Relaxed structures: SbTaO4

In SbTaO4, every Sb atom was replaced by P, As or Bi. Each began in the structure of SbTaO4, and the atoms and the lattice relaxed within its symmetry.

SbTaO4 (Cmmm), unstable to distortion according to a learned potential, relaxed in PBE (VASP):
{"group": "Cmmm", "cell": {"a": 7.109, "b": 7.284, "c": 3.208}, "sites": [["O", "4h", 0.2228, 0, 0.5], ["O", "4i", 0, 0.3234, 0], ["Sb", "2a", 0, 0, 0], ["Ta", "2c", 0, 0.5, 0.5]]}

PTaO4 (Cmmm), unstable to distortion according to a learned potential, relaxed in PBE (VASP):
{"group": "Cmmm", "cell": {"a": 6.593, "b": 6.752, "c": 3.044}, "sites": [["O", "4h", 0.1978, 0, 0.5], ["O", "4i", 0, 0.2999, 0], ["P", "2a", 0, 0, 0], ["Ta", "2c", 0, 0.5, 0.5]]}

AsTaO4 (Cmmm), unstable to distortion according to a learned potential, relaxed in PBE (VASP):
{"group": "Cmmm", "cell": {"a": 6.798, "b": 7.002, "c": 3.134}, "sites": [["As", "2a", 0, 0, 0], ["O", "4h", 0.2089, 0, 0.5], ["O", "4i", 0, 0.3149, 0], ["Ta", "2c", 0, 0.5, 0.5]]}

AsTaO4 (Cmmm), held on the lattice of SbTaO4, relaxed in PBE (VASP):
{"group": "Cmmm", "cell": {"a": 7.109, "b": 7.284, "c": 3.208}, "sites": [["As", "2a", 0, 0, 0], ["O", "4h", 0.2121, 0, 0.5], ["O", "4i", 0, 0.3236, 0], ["Ta", "2c", 0, 0.5, 0.5]]}
